Relaxed structures: TaW2MoP4

In TaW2MoP4, every P atom was replaced by N or As. Each began in the structure of TaW2MoP4, and the atoms and the lattice relaxed within its symmetry.

TaW2MoP4 (Amm2), relaxed in LDA (GPAW):
{"group": "Amm2", "cell": {"a": 3.196, "b": 6.427, "c": 11.123}, "sites": [["Mo", "2a", 0, 0, 0.5008], ["P", "2b", 0.5, 0, 0.1693], ["P", "2b", 0.5, 0, 0.6661], ["P", "4e", 0.5, 0.2455, 0.4156], ["Ta", "2a", 0, 0, 0.9993], ["W", "4d", 0, 0.2476, 0.7501]]}

TaW2MoP4 (Amm2), relaxed in OFR2 (VASP):
{"group": "Amm2", "cell": {"a": 3.219, "b": 6.492, "c": 11.232}, "sites": [["Mo", "2a", 0, 0, 0.501], ["P", "2b", 0.5, 0, 0.1695], ["P", "2b", 0.5, 0, 0.6662], ["P", "4e", 0.5, 0.2454, 0.4153], ["Ta", "2a", 0, 0, 0.9992], ["W", "4d", 0, 0.2471, 0.75]]}

TaW2MoP4 (Amm2), relaxed in r2SCAN+SOC (our DFT code):
{"group": "Amm2", "cell": {"a": 3.218, "b": 6.51, "c": 11.265}, "sites": [["Mo", "2a", 0, 0, 0.501], ["P", "2b", 0.5, 0, 0.1695], ["P", "2b", 0.5, 0, 0.6662], ["P", "4e", 0.5, 0.2453, 0.4153], ["Ta", "2a", 0, 0, 0.9991], ["W", "4d", 0, 0.247, 0.7501]]}

TaW2MoP4 (Amm2), relaxed in HSE06 (our DFT code):
{"group": "Amm2", "cell": {"a": 3.218, "b": 6.467, "c": 11.171}, "sites": [["Mo", "2a", 0, 0, 0.5011], ["P", "2b", 0.5, 0, 0.1699], ["P", "2b", 0.5, 0, 0.6661], ["P", "4e", 0.5, 0.2443, 0.4154], ["Ta", "2a", 0, 0, 0.9988], ["W", "4d", 0, 0.2469, 0.75]]}

TaW2MoP4 (Amm2), relaxed in HSE12s (our DFT code):
{"group": "Amm2", "cell": {"a": 3.213, "b": 6.454, "c": 11.151}, "sites": [["Mo", "2a", 0, 0, 0.501], ["P", "2b", 0.5, 0, 0.17], ["P", "2b", 0.5, 0, 0.666], ["P", "4e", 0.5, 0.244, 0.4154], ["Ta", "2a", 0, 0, 0.9989], ["W", "4d", 0, 0.247, 0.7501]]}

TaW2MoP4 (Amm2), relaxed in optB88-vdW (CP2K):
{"group": "Amm2", "cell": {"a": 3.247, "b": 6.552, "c": 11.34}, "sites": [["Mo", "2a", 0, 0, 0.5011], ["P", "2b", 0.5, 0, 0.1692], ["P", "2b", 0.5, 0, 0.6669], ["P", "4e", 0.5, 0.2467, 0.4151], ["Ta", "2a", 0, 0, 0.9992], ["W", "4d", 0, 0.2472, 0.75]]}

TaW2MoN4 (Amm2), relaxed in r2SCAN+SOC (our DFT code):
{"group": "Amm2", "cell": {"a": 2.873, "b": 5.753, "c": 9.976}, "sites": [["Mo", "2a", 0, 0, 0.5037], ["N", "2b", 0.5, 0, 0.1675], ["N", "2b", 0.5, 0, 0.6694], ["N", "4e", 0.5, 0.2482, 0.914], ["Ta", "2a", 0, 0, 0.999], ["W", "4d", 0, 0.2438, 0.7495]]}

TaW2MoN4 (Amm2), relaxed in HSE06 (our DFT code):
{"group": "Amm2", "cell": {"a": 2.858, "b": 5.729, "c": 9.932}, "sites": [["Mo", "2a", 0, 0, 0.5059], ["N", "2b", 0.5, 0, 0.1675], ["N", "2b", 0.5, 0, 0.6699], ["N", "4e", 0.5, 0.2499, 0.414], ["Ta", "2a", 0, 0, 0.9986], ["W", "4d", 0, 0.2433, 0.7484]]}

TaW2MoN4 (Amm2), relaxed in HSE12s (our DFT code):
{"group": "Amm2", "cell": {"a": 2.85, "b": 5.713, "c": 9.908}, "sites": [["Mo", "2a", 0, 0, 0.5062], ["N", "2b", 0.5, 0, 0.1675], ["N", "2b", 0.5, 0, 0.67], ["N", "4e", 0.5, 0.2495, 0.414], ["Ta", "2a", 0, 0, 0.9986], ["W", "4d", 0, 0.2434, 0.7482]]}

TaW2MoAs4 (Amm2), relaxed in PBEsol (our DFT code):
{"group": "Amm2", "cell": {"a": 3.366, "b": 6.662, "c": 11.519}, "sites": [["As", "2b", 0.5, 0, 0.1688], ["As", "2b", 0.5, 0, 0.6661], ["As", "4e", 0.5, 0.2463, 0.4159], ["Mo", "2a", 0, 0, 0.5007], ["Ta", "2a", 0, 0, 0.999], ["W", "4d", 0, 0.2472, 0.7501]]}

TaW2MoAs4 (Amm2), relaxed in LDA (GPAW):
{"group": "Amm2", "cell": {"a": 3.342, "b": 6.63, "c": 11.468}, "sites": [["As", "2b", 0.5, 0, 0.1687], ["As", "2b", 0.5, 0, 0.666], ["As", "4e", 0.5, 0.2464, 0.4159], ["Mo", "2a", 0, 0, 0.5006], ["Ta", "2a", 0, 0, 0.9991], ["W", "4d", 0, 0.2474, 0.7502]]}

TaW2MoAs4 (Amm2), relaxed in OFR2 (VASP):
{"group": "Amm2", "cell": {"a": 3.365, "b": 6.704, "c": 11.589}, "sites": [["As", "2b", 0.5, 0, 0.1689], ["As", "2b", 0.5, 0, 0.6662], ["As", "4e", 0.5, 0.2462, 0.4157], ["Mo", "2a", 0, 0, 0.5009], ["Ta", "2a", 0, 0, 0.999], ["W", "4d", 0, 0.247, 0.7501]]}

TaW2MoAs4 (Amm2), relaxed in r2SCAN+SOC (our DFT code):
{"group": "Amm2", "cell": {"a": 3.364, "b": 6.726, "c": 11.63}, "sites": [["As", "2b", 0.5, 0, 0.1689], ["As", "2b", 0.5, 0, 0.6662], ["As", "4e", 0.5, 0.2461, 0.4157], ["Mo", "2a", 0, 0, 0.5008], ["Ta", "2a", 0, 0, 0.9988], ["W", "4d", 0, 0.2469, 0.7503]]}

TaW2MoAs4 (Amm2), relaxed in HSE06 (our DFT code):
{"group": "Amm2", "cell": {"a": 3.364, "b": 6.676, "c": 11.524}, "sites": [["As", "2b", 0.5, 0, 0.1692], ["As", "2b", 0.5, 0, 0.6661], ["As", "4e", 0.5, 0.2453, 0.4158], ["Mo", "2a", 0, 0, 0.5008], ["Ta", "2a", 0, 0, 0.9987], ["W", "4d", 0, 0.247, 0.7501]]}

TaW2MoAs4 (Amm2), relaxed in HSE12s (our DFT code):
{"group": "Amm2", "cell": {"a": 3.358, "b": 6.662, "c": 11.502}, "sites": [["As", "2b", 0.5, 0, 0.1694], ["As", "2b", 0.5, 0, 0.666], ["As", "4e", 0.5, 0.2451, 0.4157], ["Mo", "2a", 0, 0, 0.5008], ["Ta", "2a", 0, 0, 0.9988], ["W", "4d", 0, 0.2471, 0.7501]]}

TaW2MoAs4 (Amm2), relaxed in optB88-vdW (CP2K):
{"group": "Amm2", "cell": {"a": 3.409, "b": 6.791, "c": 11.741}, "sites": [["As", "2b", 0.5, 0, 0.1686], ["As", "2b", 0.5, 0, 0.6667], ["As", "4e", 0.5, 0.2473, 0.4156], ["Mo", "2a", 0, 0, 0.5009], ["Ta", "2a", 0, 0, 0.999], ["W", "4d", 0, 0.247, 0.7501]]}

TaW2MoAs4 (Amm2), held on the lattice of TaW2MoP4, relaxed in r2SCAN (our DFT code):
{"group": "Amm2", "cell": {"a": 3.221, "b": 6.509, "c": 11.261}, "sites": [["As", "2b", 0.5, 0, 0.1688], ["As", "2b", 0.5, 0, 0.6658], ["As", "4e", 0.5, 0.2459, 0.416], ["Mo", "2a", 0, 0, 0.5007], ["Ta", "2a", 0, 0, 0.9993], ["W", "4d", 0, 0.2476, 0.7501]]}

TaW2MoAs4 (Amm2), held on the lattice of TaW2MoP4, relaxed in PBEsol (our DFT code):
{"group": "Amm2", "cell": {"a": 3.217, "b": 6.456, "c": 11.172}, "sites": [["As", "2b", 0.5, 0, 0.1685], ["As", "2b", 0.5, 0, 0.6655], ["As", "4e", 0.5, 0.246, 0.4162], ["Mo", "2a", 0, 0, 0.5005], ["Ta", "2a", 0, 0, 0.9993], ["W", "4d", 0, 0.2478, 0.7501]]}

TaW2MoAs4 (Amm2), held on the lattice of TaW2MoP4, relaxed in r2SCAN+SOC (our DFT code):
{"group": "Amm2", "cell": {"a": 3.218, "b": 6.51, "c": 11.265}, "sites": [["As", "2b", 0.5, 0, 0.1687], ["As", "2b", 0.5, 0, 0.6657], ["As", "4e", 0.5, 0.2458, 0.416], ["Mo", "2a", 0, 0, 0.5007], ["Ta", "2a", 0, 0, 0.9992], ["W", "4d", 0, 0.2475, 0.7502]]}

TaW2MoAs4 (Amm2), held on the lattice of TaW2MoP4, relaxed in HSE06 (our DFT code):
{"group": "Amm2", "cell": {"a": 3.218, "b": 6.467, "c": 11.171}, "sites": [["As", "2b", 0.5, 0, 0.169], ["As", "2b", 0.5, 0, 0.6656], ["As", "4e", 0.5, 0.245, 0.4161], ["Mo", "2a", 0, 0, 0.5008], ["Ta", "2a", 0, 0, 0.9989], ["W", "4d", 0, 0.2474, 0.75]]}

TaW2MoAs4 (Amm2), held on the lattice of TaW2MoP4, relaxed in HSE12s (our DFT code):
{"group": "Amm2", "cell": {"a": 3.212, "b": 6.454, "c": 11.151}, "sites": [["As", "2b", 0.5, 0, 0.1691], ["As", "2b", 0.5, 0, 0.6656], ["As", "4e", 0.5, 0.2448, 0.4161], ["Mo", "2a", 0, 0, 0.5007], ["Ta", "2a", 0, 0, 0.999], ["W", "4d", 0, 0.2475, 0.7501]]}
